Orthorhombic La3Ir4Fe4B6 from first principles

This crystal was derived from La3Ru4Fe4B6 (Fmm2; itself made from La3Ru8B6 by substitution) by replacing Ru by Ir.

How was it computed?
PBEsol: plane-wave DFT (VASP), gave the structure
SevenNet-0: machine-learned potential, relaxed for itself
r2SCAN: meta-GGA DFT (VASP), at the PBEsol geometry

Computing times, on virtual CPUs of a shared server
Method | k-points | One run
PBEsol (VASP) | 6×6×6 | 6.2 min on 16 CPUs
r2SCAN (VASP) | 6×6×6 | 8.9 min on 16 CPUs
SevenNet-0 | n/a | under 1 s on 1 CPU
One run is the wall time to compute the 17-atom cell from scratch, at fixed geometry with those k-points, plus any analysis of its bands, orbitals and charges, which differs between methods.

The density of states is a broadened average over interpolated bands, and can be 20% or more from the value at the Fermi level itself. The spins were started parallel, and another order may lie lower.

Where are the atoms?
data_La3Ir4Fe4B6
_symmetry_space_group_name_H-M 'Fmm2'
_symmetry_Int_Tables_number 42
_cell_length_a 5.378
_cell_length_b 9.668
_cell_length_c 16.794
_cell_angle_alpha 90
_cell_angle_beta 90
_cell_angle_gamma 90
loop_
_atom_site_label
_atom_site_fract_x
_atom_site_fract_y
_atom_site_fract_z
B1 0 0.3273 0.0059
B2 0 0.1649 0.3225
B3 0 0.3272 0.1727
Fe1 0.25 0.25 0.2484
Fe2 0.25 0.25 0.0884
Ir1 0.25 0.25 0.4143
Ir2 0 0 0.4106
Ir3 0 0 0.5892
La1 0 0 0.0005
La2 0 0 0.8123
La3 0 0 0.1831

What is known of its stability?
At 0 K, SevenNet-0 finds no imaginary vibration in a supercell of 68 atoms.

What does the calculation predict?
Property | PBEsol | SevenNet-0 | r2SCAN
Formation energy (eV/atom) | −0.538 | −0.527 | n/a
Spin moment per atom (μB) | 0.09 | n/a | 0.18
Volume per atom (Å³) | 12.84 | 13.43 | n/a
Bulk modulus (GPa) | n/a | 179 | n/a
Density of states within 0.4 eV of E_F (states/eV per atom) | 0.53 | n/a | 0.37

It has no band gap in PBEsol.